Relaxed structures: Fe7Co

In Fe7Co, one Co atom in 4 was replaced by Ni, Cu or Pt. All runs used one cell of 32 atoms, in which the atoms and the lattice relaxed.

Fe7Co (Im-3m), spin-polarized, relaxed in LDA (VASP):
{"group": "Im-3m", "cell": {"a": 5.513}, "sites": [["Co", "2a", 0, 0, 0], ["Fe", "6b", 0, 0, 0.5], ["Fe", "8c", 0.25, 0.25, 0.25]]}

Ni substituting for Co in Fe7Co (Im-3m), 1 in 4, spin-polarized, relaxed in LDA (VASP):
{"group": "Fm-3m", "cell": {"a": 11.024}, "sites": [["Co", "4b", 0, 0, 0.5], ["Co", "8c", 0.25, 0.25, 0.25], ["Fe", "24d", 0, 0.25, 0.25], ["Fe", "24e", 0, 0, 0.2483], ["Fe", "32f", 0.1247, 0.1247, 0.3753], ["Fe", "32f", 0.1259, 0.1259, 0.1259], ["Ni", "4a", 0, 0, 0]]}

Cu substituting for Co in Fe7Co (Im-3m), 1 in 4, spin-polarized, relaxed in LDA (VASP):
{"group": "Fm-3m", "cell": {"a": 11.033}, "sites": [["Co", "4b", 0, 0, 0.5], ["Co", "8c", 0.25, 0.25, 0.25], ["Cu", "4a", 0, 0, 0], ["Fe", "24d", 0, 0.25, 0.25], ["Fe", "24e", 0, 0, 0.2482], ["Fe", "32f", 0.1245, 0.1245, 0.3755], ["Fe", "32f", 0.1264, 0.1264, 0.1264]]}

Pt substituting for Co in Fe7Co (Im-3m), 1 in 4, spin-polarized, relaxed in LDA (VASP):
{"group": "Fm-3m", "cell": {"a": 11.094}, "sites": [["Co", "4b", 0, 0, 0.5], ["Co", "8c", 0.25, 0.25, 0.25], ["Fe", "24d", 0, 0.25, 0.25], ["Fe", "24e", 0, 0, 0.25], ["Fe", "32f", 0.1243, 0.1243, 0.3757], ["Fe", "32f", 0.129, 0.129, 0.129], ["Pt", "4a", 0, 0, 0]]}
